Crystal record: LaBi4AgS8 (R3m)

This crystal was derived from Sc5AgS8 (F-43m) by replacing Sc by La, then replacing 80% of the La by In in an ordered pattern, then replacing In by Bi.

We optimised the atoms and lattice with plane-wave r2SCAN in our DFT code, keeping the symmetry. For comparison we relaxed it with the hybrid HSE06 (our DFT code) and PBEsol (our DFT code).

Computing times, on virtual CPUs of a shared AMD EPYC server
Method | k-points | One run
r2SCAN (our DFT code) | 4×4×4 | 92 s on 1 CPU
PBEsol (our DFT code) | 4×4×4 | 51 s on 1 CPU
LAK (VASP) | 4×4×4 | not given
MVS (VASP) | 4×4×4 | not given
LC-ωPBE (our DFT code) | 2×2×2 | 1.8 min on 1 CPU
HSE06 (our DFT code) | 2×2×2 | 69 s on 1 CPU
One run is the wall time to compute the 14-atom cell from scratch, at fixed geometry with those k-points, plus any analysis of its bands, orbitals and charges, which differs between methods. Semilocal runs correct the energies, forces and stresses of LC-ωPBE (our DFT code) and HSE06 (our DFT code) for a coarse k-mesh, and a single run's time leaves them out.

An atom moved by 1.1 Å as the cell relaxed, so its bonds may not be those that it was built with. Spin-orbit coupling is left out of the properties listed below, though the crystal holds Bi. The formation energy's elemental references include the S8 molecule. The HSE06 k-mesh is coarse, which can put its gap about 0.05 eV off.

The crystal is trigonal, R3m (No. 160, hexagonal axes), with a = 8.146 Å, c = 21.225 Å. Its sites are S 9b (0.1752, 0.3503, 0.2017), 3a (0, 0, 0.3779), 9b (0.3535, 0.1767, 0.0439), 3a (0, 0, 0.8596); Bi 3a (0, 0, 0.2506), 9b (0.5067, 0.0134, 0.1196); La 3a (0, 0, 0.6229); Ag 3a (0, 0, 0.0436). La has 6 S at 2.89 to 2.91 Å; Ag has 3 S at 2.49 Å.

Property | r2SCAN | HSE06 | PBEsol
Band gap (eV) | 1.74 | 2.04 | 1.41
Formation energy (eV/atom) | −0.739 | −0.675 | −0.632
Volume per atom (Å³) | 29.04 | 29.03 | 28.18
Mean static permittivity | n/a | n/a | 21.1
Bulk modulus (GPa) | n/a | n/a | 49
Harmonic-mean electron mass (m_e) | 0.902 | n/a | 0.810

In r2SCAN the gap is indirect; the valence edge is mainly S p; the conduction edge is mainly Bi p. LC-ωPBE typically makes a semiconductor's gap 4.5 eV too wide. The hybrid LC-ωPBE in our DFT code disagrees on the band gap, giving 6.05 eV.

At 0 K, r2SCAN finds no imaginary vibration at the zone centre.